Relaxed structures: ZrCoBi

A uniaxial stress strained ZrCoBi along [110]. Positive strain is tensile. The atoms and the rest of the lattice relaxed, so that the only stress is the imposed one.

ZrCoBi (F-43m), -2% uniaxial strain along [110], relaxed in r2SCAN (our DFT code):
{"group": "Imm2", "cell": {"a": 4.285, "b": 4.413, "c": 6.204}, "sites": [["Bi", "2a", 0, 0, 0.4983], ["Co", "2b", 0, 0.5, 0.2515], ["Zr", "2a", 0, 0, 0.0001]]}

ZrCoBi (F-43m), -2% uniaxial strain along [110], relaxed in PBEsol (our DFT code):
{"group": "Imm2", "cell": {"a": 4.255, "b": 4.381, "c": 6.161}, "sites": [["Bi", "2a", 0, 0, 0.5018], ["Co", "2b", 0, 0.5, 0.7485], ["Zr", "2a", 0, 0, 0.9997]]}

ZrCoBi (F-43m), -2% uniaxial strain along [110], relaxed in AM05 (VASP):
{"group": "Imm2", "cell": {"a": 4.253, "b": 4.379, "c": 6.158}, "sites": [["Bi", "2a", 0, 0, 0.4982], ["Co", "2b", 0, 0.5, 0.2514], ["Zr", "2a", 0, 0, 0.0003]]}

ZrCoBi (F-43m), -2% uniaxial strain along [110], relaxed in LDA (CP2K):
{"group": "Imm2", "cell": {"a": 4.225, "b": 4.351, "c": 6.118}, "sites": [["Bi", "2a", 0, 0, 0.5019], ["Co", "2b", 0, 0.5, 0.7483], ["Zr", "2a", 0, 0, 0.9998]]}

ZrCoBi (F-43m), -1% uniaxial strain along [110], relaxed in r2SCAN (our DFT code):
{"group": "Imm2", "cell": {"a": 4.329, "b": 4.392, "c": 6.193}, "sites": [["Bi", "2a", 0, 0, 0.5008], ["Co", "2b", 0, 0.5, 0.7492], ["Zr", "2a", 0, 0, 0]]}

ZrCoBi (F-43m), -1% uniaxial strain along [110], relaxed in PBEsol (our DFT code):
{"group": "Imm2", "cell": {"a": 4.298, "b": 4.361, "c": 6.15}, "sites": [["Bi", "2a", 0, 0, 0.4991], ["Co", "2b", 0, 0.5, 0.2507], ["Zr", "2a", 0, 0, 0.0001]]}

ZrCoBi (F-43m), -1% uniaxial strain along [110], relaxed in AM05 (VASP):
{"group": "Imm2", "cell": {"a": 4.296, "b": 4.359, "c": 6.147}, "sites": [["Bi", "2a", 0, 0, 0.4991], ["Co", "2b", 0, 0.5, 0.2507], ["Zr", "2a", 0, 0, 0.0001]]}

ZrCoBi (F-43m), -1% uniaxial strain along [110], relaxed in LDA (CP2K):
{"group": "Imm2", "cell": {"a": 4.268, "b": 4.331, "c": 6.107}, "sites": [["Bi", "2a", 0, 0, 0.5009], ["Co", "2b", 0, 0.5, 0.7491], ["Zr", "2a", 0, 0, 0.9999]]}

ZrCoBi (F-43m), +1% uniaxial strain along [110], relaxed in r2SCAN (our DFT code):
{"group": "Imm2", "cell": {"a": 4.354, "b": 4.417, "c": 6.176}, "sites": [["Bi", "2a", 0, 0, 0.4992], ["Co", "2b", 0, 0.5, 0.2508], ["Zr", "2a", 0, 0, 0]]}

ZrCoBi (F-43m), +1% uniaxial strain along [110], relaxed in PBEsol (our DFT code):
{"group": "Imm2", "cell": {"a": 4.323, "b": 4.385, "c": 6.131}, "sites": [["Bi", "2a", 0, 0, 0.5008], ["Co", "2b", 0, 0.5, 0.7492], ["Zr", "2a", 0, 0, 0.9999]]}

ZrCoBi (F-43m), +1% uniaxial strain along [110], relaxed in AM05 (VASP):
{"group": "Imm2", "cell": {"a": 4.321, "b": 4.383, "c": 6.129}, "sites": [["Bi", "2a", 0, 0, 0.5008], ["Co", "2b", 0, 0.5, 0.7493], ["Zr", "2a", 0, 0, 0.9999]]}

ZrCoBi (F-43m), +1% uniaxial strain along [110], relaxed in LDA (CP2K):
{"group": "Imm2", "cell": {"a": 4.292, "b": 4.355, "c": 6.088}, "sites": [["Bi", "2a", 0, 0, 0.5009], ["Co", "2b", 0, 0.5, 0.7491], ["Zr", "2a", 0, 0, 0]]}

ZrCoBi (F-43m), +2% uniaxial strain along [110], relaxed in r2SCAN (our DFT code):
{"group": "Imm2", "cell": {"a": 4.335, "b": 4.46, "c": 6.168}, "sites": [["Bi", "2a", 0, 0, 0.5015], ["Co", "2b", 0, 0.5, 0.7484], ["Zr", "2a", 0, 0, 0.0001]]}

ZrCoBi (F-43m), +2% uniaxial strain along [110], relaxed in PBEsol (our DFT code):
{"group": "Imm2", "cell": {"a": 4.304, "b": 4.428, "c": 6.123}, "sites": [["Bi", "2a", 0, 0, 0.5016], ["Co", "2b", 0, 0.5, 0.7485], ["Zr", "2a", 0, 0, 0.9999]]}

ZrCoBi (F-43m), +2% uniaxial strain along [110], relaxed in AM05 (VASP):
{"group": "Imm2", "cell": {"a": 4.302, "b": 4.427, "c": 6.121}, "sites": [["Bi", "2a", 0, 0, 0.5016], ["Co", "2b", 0, 0.5, 0.7485], ["Zr", "2a", 0, 0, 0.9999]]}

ZrCoBi (F-43m), +2% uniaxial strain along [110], relaxed in LDA (CP2K):
{"group": "Imm2", "cell": {"a": 4.273, "b": 4.398, "c": 6.081}, "sites": [["Bi", "2a", 0, 0, 0.5017], ["Co", "2b", 0, 0.5, 0.7483], ["Zr", "2a", 0, 0, 0]]}

ZrCoBi (F-43m), +2% uniaxial strain along [110], other dimensions held, relaxed in r2SCAN (our DFT code):
{"group": "Imm2", "cell": {"a": 4.373, "b": 4.46, "c": 6.184}, "sites": [["Bi", "2a", 0, 0, 0.499], ["Co", "2b", 0, 0.5, 0.2511], ["Zr", "2a", 0, 0, 0.9999]]}

ZrCoBi (F-43m), +2% uniaxial strain along [110], other dimensions held, relaxed in PBEsol (our DFT code):
{"group": "Imm2", "cell": {"a": 4.342, "b": 4.428, "c": 6.14}, "sites": [["Bi", "2a", 0, 0, 0.5011], ["Co", "2b", 0, 0.5, 0.7489], ["Zr", "2a", 0, 0, 0]]}

ZrCoBi (F-43m), +2% uniaxial strain along [110], other dimensions held, relaxed in AM05 (VASP):
{"group": "Imm2", "cell": {"a": 4.34, "b": 4.427, "c": 6.137}, "sites": [["Bi", "2a", 0, 0, 0.499], ["Co", "2b", 0, 0.5, 0.251], ["Zr", "2a", 0, 0, 0]]}

ZrCoBi (F-43m), +2% uniaxial strain along [110], other dimensions held, relaxed in LDA (CP2K):
{"group": "Imm2", "cell": {"a": 4.311, "b": 4.398, "c": 6.097}, "sites": [["Bi", "2a", 0, 0, 0.4988], ["Co", "2b", 0, 0.5, 0.2512], ["Zr", "2a", 0, 0, 0.9999]]}
